Relaxed structures: GaAl3N2P2

Films of GaAl3N2P2 with (010) faces were cut to different thicknesses. Each has the bulk's composition, and bare surfaces. Indices refer to the conventional cell of the ordered crystal (Cm). On the hexagonal axes of the simpler crystal in which Al and Ga aren't told apart, (010) is of the type {11-20}. The in-plane lattice was held at the bulk's, and all atoms relaxed.

GaAl3N2P2 (Cm), relaxed in PBEsol (VASP):
{"group": "Cm", "cell": {"a": 13.035, "b": 3.455, "c": 5.991, "beta": 117.33}, "sites": [["Al", "2a", 0.0269, 0.5, 0.1947], ["Al", "2a", 0.2302, 0.5, 0.0617], ["Al", "2a", 0.2308, 0, 0.5658], ["Ga", "2a", 0.0202, 0, 0.6852], ["N", "2a", 0.1904, 0.5, 0.3574], ["N", "2a", 0.1913, 0, 0.8576], ["P", "2a", 0.4351, 0.5, 0.2647], ["P", "2a", 0.4352, 0, 0.7729]]}

The (010) surface of GaAl3N2P2 (Cm), 3.5 Å film, relaxed in r2SCAN (VASP):
16
Lattice="11.5637 -0.0003 0 -0.0035 5.9944 0 0 0 14.7289" pbc="T T F"
P 0.783 5.232 6.002
P 6.601 5.216 5.989
Al 2.859 5.246 6.979
Al 8.647 5.254 7.03
Ga 5.571 0.75 7.317
N 3.722 0.766 7.285
Al 11.309 0.75 7.36
N 9.524 0.764 7.359
Al 5.526 3.747 7.369
Ga 11.352 3.747 7.411
N 3.741 3.761 7.37
N 9.502 3.763 7.444
Al 2.866 2.257 7.699
Al 8.643 2.248 7.75
P 0.821 2.219 8.74
P 6.566 2.234 8.727

The (010) surface of GaAl3N2P2 (Cm), 3.5 Å film, relaxed in PBEsol (VASP):
16
Lattice="11.5806 0 0 -0.0033 5.9916 0 0 0 14.7289" pbc="T T F"
P 0.791 5.198 5.977
P 6.597 5.19 5.975
Al 2.859 5.253 6.995
Al 8.65 5.257 7.023
N 3.738 0.787 7.244
Ga 5.584 0.749 7.301
Al 11.331 0.748 7.317
N 9.539 0.785 7.284
Al 5.539 3.744 7.412
Ga 11.373 3.745 7.427
N 3.747 3.781 7.445
N 9.527 3.782 7.484
Al 2.861 2.261 7.706
Al 8.651 2.257 7.734
P 0.809 2.194 8.754
P 6.583 2.202 8.752

The (010) surface of GaAl3N2P2 (Cm), 5.2 Å film, relaxed in r2SCAN (VASP):
24
Lattice="11.5637 -0.0003 0 -0.0035 5.9944 0 0 0 16.4578" pbc="T T F"
P 0.735 4.825 6.062
P 6.5 4.828 6.085
Ga 5.533 0.811 6.619
Al 11.271 0.781 6.624
N 3.677 0.933 6.77
N 9.482 0.892 6.779
Al 2.888 5.292 6.851
Al 8.669 5.26 6.862
P 0.798 2.045 8.229
Al 8.998 2.029 8.229
Al 3.209 2.053 8.229
P 6.587 2.103 8.229
N 9.366 4.042 8.229
N 3.606 4.08 8.229
Al 5.554 4.177 8.229
Ga 11.419 4.156 8.229
Al 2.888 5.292 9.607
Al 8.669 5.26 9.595
N 3.677 0.933 9.688
N 9.482 0.892 9.679
Ga 5.533 0.811 9.839
Al 11.271 0.781 9.833
P 0.735 4.825 10.396
P 6.5 4.828 10.372

The (010) surface of GaAl3N2P2 (Cm), 5.2 Å film, relaxed in PBEsol (VASP):
24
Lattice="11.5806 0 0 -0.0033 5.9916 0 0 0 16.4578" pbc="T T F"
P 0.728 4.797 6.054
P 6.503 4.812 6.072
Ga 5.544 0.803 6.631
Al 11.294 0.773 6.633
N 3.689 0.937 6.761
N 9.495 0.899 6.77
Al 2.88 5.296 6.856
Al 8.672 5.264 6.866
Al 9.027 2.035 8.229
P 0.811 2.055 8.229
Al 3.232 2.06 8.229
P 6.603 2.109 8.229
N 9.385 4.038 8.229
N 3.609 4.075 8.229
Al 5.561 4.195 8.229
Ga 11.428 4.171 8.229
Al 2.88 5.296 9.602
Al 8.672 5.264 9.591
N 3.689 0.937 9.696
N 9.495 0.899 9.688
Ga 5.544 0.803 9.827
Al 11.294 0.773 9.825
P 0.728 4.797 10.404
P 6.503 4.812 10.386

The (010) surface of GaAl3N2P2 (Cm), 6.9 Å film, relaxed in r2SCAN (VASP):
32
Lattice="11.5637 -0.0003 0 -0.0035 5.9944 0 0 0 18.1867" pbc="T T F"
P 0.739 4.884 5.926
P 6.522 4.866 5.932
Ga 5.539 0.747 6.713
Al 11.263 0.729 6.752
N 3.692 0.848 6.981
N 9.486 0.828 7.015
Al 8.572 5.247 7.013
Al 2.796 5.262 6.983
Al 5.527 4.12 7.965
Ga 11.381 4.109 7.98
N 3.621 4.029 8.171
N 9.379 4.016 8.203
P 0.777 2.049 8.289
Al 3.202 2.062 8.278
P 6.559 2.09 8.262
Al 8.98 2.066 8.289
P 6.557 5.046 9.897
P 0.775 5.088 9.925
Al 3.197 5.063 9.897
Al 8.982 5.059 9.908
N 3.599 1.019 9.984
N 9.405 1.032 10.015
Ga 5.601 1.112 10.206
Al 11.31 1.123 10.222
Al 2.792 2.25 11.174
Al 8.579 2.264 11.204
N 3.702 3.826 11.172
N 9.472 3.845 11.205
Al 5.48 3.727 11.435
Ga 11.319 3.744 11.474
P 0.742 1.869 12.255
P 6.522 1.886 12.261

The (010) surface of GaAl3N2P2 (Cm), 6.9 Å film, relaxed in PBEsol (VASP):
32
Lattice="11.5806 0 0 -0.0033 5.9916 0 0 0 18.1867" pbc="T T F"
P 0.731 4.866 5.903
P 6.525 4.86 5.903
Ga 5.55 0.736 6.735
Al 11.288 0.716 6.779
N 9.499 0.829 7.021
N 3.705 0.851 6.982
Al 2.774 5.27 6.995
Al 8.558 5.252 7.028
Al 5.533 4.125 7.946
Ga 11.39 4.106 7.964
N 3.625 4.028 8.166
N 9.399 4.012 8.199
P 0.792 2.054 8.313
Al 3.229 2.068 8.29
P 6.572 2.091 8.284
Al 9.008 2.069 8.305
P 6.58 5.049 9.873
P 0.78 5.087 9.903
Al 3.216 5.065 9.882
Al 9.018 5.064 9.897
N 3.61 1.016 9.988
N 9.417 1.032 10.02
Ga 5.601 1.11 10.223
Al 11.325 1.13 10.24
Al 2.77 2.256 11.159
Al 8.566 2.274 11.192
N 3.707 3.825 11.165
N 9.493 3.846 11.205
Al 5.496 3.712 11.408
Ga 11.339 3.732 11.452
P 0.736 1.865 12.284
P 6.523 1.871 12.284

The (010) surface of GaAl3N2P2 (Cm), 8.6 Å film, relaxed in r2SCAN (VASP):
40
Lattice="11.5637 -0.0003 0 -0.0035 5.9944 0 0 0 19.9156" pbc="T T F"
P 0.735 4.829 5.945
P 6.5 4.818 5.968
Ga 5.495 0.729 6.628
Al 11.219 0.697 6.653
N 3.67 0.833 7.002
N 9.46 0.796 7.012
Al 8.539 5.224 7.083
Al 2.763 5.256 7.061
Al 5.519 4.124 8.025
Ga 11.377 4.091 8.015
P 0.792 2.037 8.093
P 6.573 2.1 8.085
Al 3.178 2.045 8.327
Al 8.956 2.029 8.323
N 3.614 4.038 8.311
N 9.371 4.003 8.322
N 3.632 1.09 9.958
Ga 5.632 1.128 9.958
N 9.441 1.076 9.958
Al 11.344 1.109 9.958
P 0.762 5.036 9.958
P 6.537 5.015 9.958
Al 8.999 5.042 9.958
Al 3.214 5.088 9.958
Al 3.178 2.045 11.588
Al 8.956 2.029 11.593
N 3.614 4.038 11.605
N 9.371 4.003 11.594
P 0.792 2.037 11.823
P 6.573 2.1 11.831
Al 5.519 4.124 11.891
Ga 11.377 4.091 11.901
Al 8.539 5.224 12.833
N 3.67 0.833 12.914
N 9.46 0.796 12.904
Al 2.763 5.256 12.855
Ga 5.495 0.729 13.288
Al 11.219 0.697 13.262
P 6.5 4.818 13.947
P 0.735 4.829 13.971

The (010) surface of GaAl3N2P2 (Cm), 8.6 Å film, relaxed in PBEsol (VASP):
40
Lattice="11.5806 0 0 -0.0033 5.9916 0 0 0 19.9156" pbc="T T F"
P 0.727 4.8 5.934
P 6.5 4.804 5.951
Ga 5.499 0.715 6.643
Al 11.236 0.681 6.664
N 3.677 0.833 7.003
N 9.468 0.795 7.014
Al 8.52 5.228 7.107
Al 2.736 5.263 7.086
Al 5.524 4.135 8.021
Ga 11.385 4.094 8.016
P 0.805 2.04 8.089
P 6.588 2.103 8.082
Al 8.979 2.034 8.328
Al 3.198 2.054 8.332
N 3.617 4.036 8.317
N 9.391 3.999 8.326
N 3.65 1.091 9.958
Ga 5.646 1.132 9.958
N 9.458 1.076 9.958
Al 11.368 1.112 9.958
P 0.774 5.029 9.958
P 6.566 5.015 9.958
Al 3.241 5.096 9.958
Al 9.04 5.053 9.958
Al 8.979 2.034 11.588
Al 3.198 2.054 11.583
N 3.617 4.036 11.598
N 9.391 3.999 11.589
P 0.805 2.04 11.827
P 6.588 2.103 11.834
Al 5.524 4.135 11.895
Ga 11.385 4.094 11.9
Al 8.52 5.228 12.809
Al 2.736 5.263 12.83
N 3.677 0.833 12.913
N 9.468 0.795 12.902
Ga 5.499 0.715 13.273
Al 11.236 0.681 13.251
P 0.727 4.8 13.981
P 6.5 4.804 13.965
